Relaxed structures: TiWAl10

Biaxial strain was applied to TiWAl10 in the (0001) plane. Positive strain is tensile. The atoms and the rest of the lattice relaxed, so that the only stress is the imposed one.

TiWAl10 (P312), spin-polarized, relaxed in PBEsol:
{"group": "P312", "cell": {"a": 4.902, "c": 8.957}, "sites": [["Al", "1b", 0, 0, 0.5], ["Al", "1c", "1/3", "2/3", 0], ["Al", "1d", "1/3", "2/3", 0.5], ["Al", "1e", "2/3", "1/3", 0], ["Al", "6l", 0.3375, 0.006, 0.7481], ["Ti", "1a", 0, 0, 0], ["W", "1f", "2/3", "1/3", 0.5]]}

TiWAl10 (P312), +0.5% biaxial strain in the (0001) plane, spin-polarized, relaxed in PBEsol:
{"group": "P312", "cell": {"a": 4.927, "c": 8.934}, "sites": [["Al", "1b", 0, 0, 0.5], ["Al", "1c", "1/3", "2/3", 0], ["Al", "1d", "1/3", "2/3", 0.5], ["Al", "1e", "2/3", "1/3", 0], ["Al", "6l", 0.3378, 0.0067, 0.7481], ["Ti", "1a", 0, 0, 0], ["W", "1f", "2/3", "1/3", 0.5]]}

TiWAl10 (P312), +0.5% biaxial strain in the (0001) plane, spin-polarized, relaxed in r2SCAN (doubtful):
{"group": "P312", "cell": {"a": 4.919, "c": 8.946}, "sites": [["Al", "1b", 0, 0, 0.5], ["Al", "1c", "1/3", "2/3", 0], ["Al", "1d", "1/3", "2/3", 0.5], ["Al", "1e", "2/3", "1/3", 0], ["Al", "6l", 0.3384, 0.0053, 0.7477], ["Ti", "1a", 0, 0, 0], ["W", "1f", "2/3", "1/3", 0.5]]}

TiWAl10 (P312), +1% biaxial strain in the (0001) plane, spin-polarized, relaxed in PBEsol:
{"group": "P312", "cell": {"a": 4.951, "c": 8.909}, "sites": [["Al", "1b", 0, 0, 0.5], ["Al", "1c", "1/3", "2/3", 0], ["Al", "1d", "1/3", "2/3", 0.5], ["Al", "1e", "2/3", "1/3", 0], ["Al", "6l", 0.3381, 0.0075, 0.7482], ["Ti", "1a", 0, 0, 0], ["W", "1f", "2/3", "1/3", 0.5]]}

TiWAl10 (P312), +1% biaxial strain in the (0001) plane, spin-polarized, relaxed in r2SCAN (doubtful):
{"group": "P312", "cell": {"a": 4.944, "c": 8.925}, "sites": [["Al", "1b", 0, 0, 0.5], ["Al", "1c", "1/3", "2/3", 0], ["Al", "1d", "1/3", "2/3", 0.5], ["Al", "1e", "2/3", "1/3", 0], ["Al", "6l", 0.3387, 0.0059, 0.7477], ["Ti", "1a", 0, 0, 0], ["W", "1f", "2/3", "1/3", 0.5]]}

TiWAl10 (P312), +1.5% biaxial strain in the (0001) plane, spin-polarized, relaxed in PBEsol:
{"group": "P312", "cell": {"a": 4.976, "c": 8.881}, "sites": [["Al", "1b", 0, 0, 0.5], ["Al", "1c", "1/3", "2/3", 0], ["Al", "1d", "1/3", "2/3", 0.5], ["Al", "1e", "2/3", "1/3", 0], ["Al", "6l", 0.3384, 0.0084, 0.7483], ["Ti", "1a", 0, 0, 0], ["W", "1f", "2/3", "1/3", 0.5]]}

TiWAl10 (P312), +1.5% biaxial strain in the (0001) plane, spin-polarized, relaxed in r2SCAN (doubtful):
{"group": "P312", "cell": {"a": 4.968, "c": 8.902}, "sites": [["Al", "1b", 0, 0, 0.5], ["Al", "1c", "1/3", "2/3", 0], ["Al", "1d", "1/3", "2/3", 0.5], ["Al", "1e", "2/3", "1/3", 0], ["Al", "6l", 0.3391, 0.0066, 0.7478], ["Ti", "1a", 0, 0, 0], ["W", "1f", "2/3", "1/3", 0.5]]}

TiWAl10 (P312), +1.5% biaxial strain in the (0001) plane, other dimensions held, spin-polarized, relaxed in PBEsol:
{"group": "P312", "cell": {"a": 4.976, "c": 8.957}, "sites": [["Al", "1b", 0, 0, 0.5], ["Al", "1c", "1/3", "2/3", 0], ["Al", "1d", "1/3", "2/3", 0.5], ["Al", "1e", "2/3", "1/3", 0], ["Al", "6l", 0.3383, 0.0081, 0.7479], ["Ti", "1a", 0, 0, 0], ["W", "1f", "2/3", "1/3", 0.5]]}

TiWAl10 (P312), +1.5% biaxial strain in the (0001) plane, other dimensions held, spin-polarized, relaxed in r2SCAN (doubtful):
{"group": "P312", "cell": {"a": 4.968, "c": 8.966}, "sites": [["Al", "1b", 0, 0, 0.5], ["Al", "1c", "1/3", "2/3", 0], ["Al", "1d", "1/3", "2/3", 0.5], ["Al", "1e", "2/3", "1/3", 0], ["Al", "6l", 0.339, 0.0064, 0.7475], ["Ti", "1a", 0, 0, 0], ["W", "1f", "2/3", "1/3", 0.5]]}
